Relaxed structures: Li2UN2

Films of Li2UN2 were cut with (11-20) or (10-11) faces. Each has the bulk's composition, and bare surfaces. The in-plane lattice was held at the bulk's, and all atoms relaxed.

The (11-20) surface of Li2UN2 (P-3m1), 8.6 Å film, spin-polarized, relaxed in PBEsol:
25
Lattice="5.4797 0 0 0 5.9729 0 0 0 19.897" pbc="T T F"
Li 3.102 1.159 6.42
Li 2.378 4.814 6.42
U 0 2.986 6.541
N 1.151 1.209 6.754
N 4.329 4.764 6.754
N 4.264 2.011 8.145
N 1.216 3.962 8.145
U 0 0 8.174
Li 2.141 2.027 8.294
Li 3.338 3.946 8.294
N 1.223 1 9.948
Li 3.34 0.965 9.948
U 0 2.986 9.948
Li 2.14 5.007 9.948
N 4.257 4.973 9.948
Li 2.141 2.027 11.603
Li 3.338 3.946 11.603
U 0 0 11.723
N 4.264 2.011 11.752
N 1.216 3.962 11.752
N 1.151 1.209 13.143
N 4.329 4.764 13.143
U 0 2.986 13.356
Li 3.102 1.159 13.477
Li 2.378 4.814 13.477

The (10-11) surface of Li2UN2 (P-3m1), 10.5 Å film, spin-polarized, relaxed in PBEsol:
20
Lattice="3.4485 0 0 -1.7242 6.2407 0 0 0 22.3032" pbc="T T F"
Li 0 4.8 6.428
N 1.724 6.188 7.053
U 1.724 1.403 7.212
N 0 2.942 7.569
Li 1.724 4.308 7.979
Li 0 0.035 9.124
N 1.724 1.296 9.48
U 0 2.861 9.85
N 1.724 4.434 10.131
Li 0 5.706 10.534
Li 1.724 1.44 11.77
N 0 2.712 12.172
U 1.724 4.285 12.453
N 0 5.85 12.823
Li 0 0.87 13.18
Li 0 2.838 14.324
N 1.724 4.204 14.734
U 0 5.743 15.092
N 0 0.958 15.251
Li 1.724 2.346 15.875
